Relaxed structures: NaYBi6

Biaxial strain was applied to NaYBi6 in the (001) plane. Positive strain is tensile. The atoms and the rest of the lattice relaxed, so that the only stress is the imposed one.

NaYBi6 (P4/mmm), -1% biaxial strain in the (001) plane, relaxed in PBEsol (VASP):
{"group": "P4/mmm", "cell": {"a": 4.778, "c": 10.126}, "sites": [["Bi", "1c", 0.5, 0.5, 0], ["Bi", "1d", 0.5, 0.5, 0.5], ["Bi", "4i", 0, 0.5, 0.2515], ["Na", "1a", 0, 0, 0], ["Y", "1b", 0, 0, 0.5]]}

NaYBi6 (P4/mmm), -2% biaxial strain in the (001) plane, relaxed in PBEsol (VASP):
{"group": "P4/mmm", "cell": {"a": 4.729, "c": 10.25}, "sites": [["Bi", "1c", 0.5, 0.5, 0], ["Bi", "1d", 0.5, 0.5, 0.5], ["Bi", "4i", 0, 0.5, 0.2513], ["Na", "1a", 0, 0, 0], ["Y", "1b", 0, 0, 0.5]]}

NaYBi6 (P4/mmm), -3% biaxial strain in the (001) plane, relaxed in PBEsol (VASP):
{"group": "P4/mmm", "cell": {"a": 4.681, "c": 10.377}, "sites": [["Bi", "1c", 0.5, 0.5, 0], ["Bi", "1d", 0.5, 0.5, 0.5], ["Bi", "4i", 0, 0.5, 0.2512], ["Na", "1a", 0, 0, 0], ["Y", "1b", 0, 0, 0.5]]}

NaYBi6 (P4/mmm), -3% biaxial strain in the (001) plane, other dimensions held, relaxed in PBEsol (VASP):
{"group": "P4/mmm", "cell": {"a": 4.681, "c": 9.978}, "sites": [["Bi", "1c", 0.5, 0.5, 0], ["Bi", "1d", 0.5, 0.5, 0.5], ["Bi", "4i", 0, 0.5, 0.25], ["Na", "1a", 0, 0, 0], ["Y", "1b", 0, 0, 0.5]]}
